Relaxed structures: Sc6Cu5Zn

Films of Sc6Cu5Zn with (010) faces were cut to different thicknesses. Each has the bulk's composition, and bare surfaces. Indices refer to the conventional cell of the ordered crystal (Cmmm). On the cubic axes of the simpler crystal in which Cu and Zn aren't told apart, (010) is of the type {110}. The in-plane lattice was held at the bulk's, and all atoms relaxed.

Sc6Cu5Zn (Cmmm), relaxed in PBEsol:
{"group": "Cmmm", "cell": {"a": 4.554, "b": 13.673, "c": 6.461}, "sites": [["Cu", "2b", 0, 0.5, 0], ["Cu", "4i", 0, 0.1665, 0], ["Cu", "4j", 0, 0.1622, 0.5], ["Sc", "4k", 0, 0, 0.2448], ["Sc", "8n", 0, 0.3313, 0.2485], ["Zn", "2c", 0, 0.5, 0.5]]}

The (010) surface of Sc6Cu5Zn (Cmmm), 6.8 Å film, relaxed in r2SCAN:
12
Lattice="6.5098 0 0 0 4.5982 0 0 0 17.6139" pbc="T T F"
Sc 1.611 0 6.49
Sc 4.898 0 6.49
Cu 0 2.299 6.696
Cu 3.255 2.299 6.749
Cu 0 0 8.807
Zn 3.255 0 8.807
Sc 1.596 2.299 8.807
Sc 4.914 2.299 8.807
Cu 0 2.299 10.918
Cu 3.255 2.299 10.865
Sc 1.611 0 11.124
Sc 4.898 0 11.124

The (010) surface of Sc6Cu5Zn (Cmmm), 6.8 Å film, relaxed in PBEsol:
12
Lattice="6.4605 0 0 0 4.5544 0 0 0 17.6139" pbc="T T F"
Sc 1.598 0 6.507
Sc 4.862 0 6.507
Cu 0 2.277 6.715
Cu 3.23 2.277 6.773
Cu 0 0 8.807
Zn 3.23 0 8.807
Sc 1.583 2.277 8.807
Sc 4.878 2.277 8.807
Cu 3.23 2.277 10.841
Cu 0 2.277 10.899
Sc 1.598 0 11.107
Sc 4.862 0 11.107

The (010) surface of Sc6Cu5Zn (Cmmm), 13.7 Å film, relaxed in r2SCAN:
24
Lattice="6.5098 0 0 0 4.5982 0 0 0 24.4503" pbc="T T F"
Sc 1.613 0 6.366
Sc 4.897 0 6.366
Cu 0 2.299 6.709
Cu 3.255 2.299 6.751
Cu 0 0 8.496
Zn 3.255 0 8.6
Sc 1.587 2.299 8.82
Sc 4.923 2.299 8.82
Sc 1.616 0 11.047
Sc 4.894 0 11.047
Cu 0 2.299 11.224
Cu 3.255 2.299 11.183
Cu 0 0 13.227
Cu 3.255 0 13.267
Sc 1.616 2.299 13.403
Sc 4.894 2.299 13.403
Sc 1.587 0 15.63
Sc 4.923 0 15.63
Zn 3.255 2.299 15.85
Cu 0 2.299 15.954
Cu 0 0 17.741
Cu 3.255 0 17.699
Sc 1.613 2.299 18.084
Sc 4.897 2.299 18.084

The (010) surface of Sc6Cu5Zn (Cmmm), 13.7 Å film, relaxed in PBEsol:
24
Lattice="6.4605 0 0 0 4.5544 0 0 0 24.4503" pbc="T T F"
Sc 1.601 0 6.415
Sc 4.859 0 6.415
Cu 0 2.277 6.771
Cu 3.23 2.277 6.815
Cu 0 0 8.53
Zn 3.23 0 8.631
Sc 1.576 2.277 8.861
Sc 4.885 2.277 8.861
Sc 1.606 0 11.057
Sc 4.855 0 11.057
Cu 0 2.277 11.236
Cu 3.23 2.277 11.197
Cu 0 0 13.215
Cu 3.23 0 13.254
Sc 1.606 2.277 13.394
Sc 4.855 2.277 13.394
Sc 1.576 0 15.589
Sc 4.885 0 15.589
Zn 3.23 2.277 15.82
Cu 0 2.277 15.92
Cu 3.23 0 17.636
Cu 0 0 17.679
Sc 1.601 2.277 18.035
Sc 4.859 2.277 18.035

The (010) surface of Sc6Cu5Zn (Cmmm), 20.5 Å film, relaxed in r2SCAN:
36
Lattice="6.5098 0 0 0 4.5982 0 0 0 31.2868" pbc="T T F"
Sc 1.612 0 6.36
Sc 4.897 0 6.36
Cu 0 2.299 6.689
Cu 3.255 2.299 6.732
Cu 0 0 8.507
Zn 3.255 0 8.605
Sc 1.586 2.299 8.798
Sc 4.924 2.299 8.798
Sc 1.614 0 11.037
Sc 4.896 0 11.037
Cu 3.255 2.299 11.101
Cu 0 2.299 11.152
Cu 0 0 13.299
Cu 3.255 0 13.336
Sc 1.616 2.299 13.333
Sc 4.894 2.299 13.333
Sc 1.596 0 15.643
Sc 4.914 0 15.643
Cu 0 2.299 15.643
Zn 3.255 2.299 15.643
Cu 0 0 17.988
Cu 3.255 0 17.951
Sc 1.616 2.299 17.954
Sc 4.894 2.299 17.954
Cu 0 2.299 20.134
Sc 1.614 0 20.249
Sc 4.896 0 20.249
Cu 3.255 2.299 20.186
Sc 1.586 2.299 22.489
Sc 4.924 2.299 22.489
Zn 3.255 0 22.682
Cu 0 0 22.78
Cu 0 2.299 24.598
Cu 3.255 2.299 24.555
Sc 1.612 0 24.927
Sc 4.897 0 24.927

The (010) surface of Sc6Cu5Zn (Cmmm), 20.5 Å film, relaxed in PBEsol:
36
Lattice="6.4605 0 0 0 4.5544 0 0 0 31.2868" pbc="T T F"
Sc 1.601 0 6.439
Sc 4.86 0 6.439
Cu 0 2.277 6.778
Cu 3.23 2.277 6.823
Cu 0 0 8.573
Zn 3.23 0 8.67
Sc 1.575 2.277 8.868
Sc 4.886 2.277 8.868
Sc 1.604 0 11.081
Sc 4.857 0 11.081
Cu 3.23 2.277 11.137
Cu 0 2.277 11.195
Cu 0 0 13.321
Cu 3.23 0 13.365
Sc 1.605 2.277 13.355
Sc 4.855 2.277 13.355
Sc 1.583 0 15.643
Sc 4.877 0 15.643
Cu 0 2.277 15.643
Zn 3.23 2.277 15.643
Cu 3.23 0 17.922
Sc 1.605 2.277 17.932
Sc 4.855 2.277 17.932
Cu 0 0 17.966
Cu 0 2.277 20.092
Cu 3.23 2.277 20.15
Sc 1.604 0 20.206
Sc 4.857 0 20.206
Sc 1.575 2.277 22.419
Sc 4.886 2.277 22.419
Zn 3.23 0 22.617
Cu 0 0 22.714
Cu 0 2.277 24.509
Cu 3.23 2.277 24.464
Sc 1.601 0 24.848
Sc 4.86 0 24.848
